Trigonal NbW6Al from first principles

This crystal was built from TaW6Al (R-3m; itself made from TaW3 by substitution) by replacing Ta by Nb.

Our DFT code relaxed the cell in r2SCAN, with our DFT code's soft PAW datasets, plane waves to 500 eV, Gaussian smearing of 0.1 eV. A copy was also relaxed with the hybrid HSE06 (our DFT code), PBEsol (our DFT code) and the machine-learned potential PET-OMat-S.

Computing times, on virtual CPUs of a shared AMD EPYC server
Method | k-points | One run
r2SCAN (our DFT code) | 9×9×9 | 60 s on 1 CPU
PBEsol (our DFT code) | 9×9×9 | 50 s on 1 CPU
r2SCAN+SOC (our DFT code) | 9×9×9 | 80 s on 2 CPUs
MS1 (VASP) | 9×9×9 | not given
HSE06 (our DFT code) | 7×7×7 | 39 s on 6 CPUs
PET-OMat-S | n/a | under 1 s on 1 CPU
PBEsol+DMFT (w2dynamics) | 10×10×10 | not given
One run is the wall time to compute the 8-atom cell from scratch, at fixed geometry with those k-points, plus any analysis of its bands, orbitals and charges, which differs between methods. DMFT's k-points and times are for primitive cells, which can have fewer atoms, and one run covers its bands and all the iterations of its loop.

HSE06 tends to make a metal's bands too wide and its moments too large, so a GGA is often nearer to measurement. The density of states is a broadened average over interpolated bands, and can be 20% or more from the value at the Fermi level itself.

The crystal is trigonal (R-3m). Its primitive cell in POSCAR format:
NbW6Al
1.0
-4.4873 0 0
2.2437 -3.8861 0
2.2437 1.2954 7.3295
Al Nb W
1 1 6
Direct
0 0 0
0 0.5 0.5
0.7531 0.3766 0.1297
0.2516 0.1258 0.3773
0.4932 0.7466 0.2398
0.7484 0.8742 0.6227
0.2469 0.6234 0.8703
0.5068 0.2534 0.7602

Property | r2SCAN | HSE06 | PBEsol | PET-OMat-S
Formation energy (eV/atom) | 0.018 | 0.026 | 0.023 | 0.033
Volume per atom (Å³) | 15.98 | 15.88 | 15.74 | 16.24
Bulk modulus (GPa) | 269 | 280 | 272 | 252
Density of states at E_F (states/eV per atom) | 0.58 | 0.45 | 0.62 | n/a
Shear modulus (GPa) | 111 | 118 | 108 | 93
Debye temperature from elasticity (K) | 349 | 361 | 344 | 321
Highest phonon at Γ (cm⁻¹) | n/a | 317 | 312 | 301

It has no band gap in r2SCAN, and the states at the Fermi level are mainly W d. It has none in HSE06 either. Dynamical mean-field theory (PBEsol+DMFT in w2dynamics; U = 3 eV and J = 0.48 eV on Nb d) describes the paramagnet at 600 K. Such results depend on U and J. The paramagnet is a Fermi liquid. It has a mass enhancement of 1.0 and no large unscreened d moment.

At 0 K, PBEsol finds no imaginary vibration at the zone centre.